Relaxed structures: CoCuO4

In CoCuO4, every Cu atom was replaced by Ni or Ag. Each began in the structure of CoCuO4, and the atoms and the lattice relaxed within its symmetry.

CoAgO4 (Amm2), held on the lattice of CoCuO4, relaxed in rev-vdW-DF2 (VASP):
{"group": "Amm2", "cell": {"a": 3.847, "b": 2.832, "c": 10.047}, "sites": [["Ag", "2a", 0, 0, 0.8515], ["Co", "2b", 0.5, 0, 0.152], ["O", "2a", 0, 0, 0.191], ["O", "2a", 0, 0, 0.4973], ["O", "2b", 0.5, 0, 0.5346], ["O", "2b", 0.5, 0, 0.7737]]}
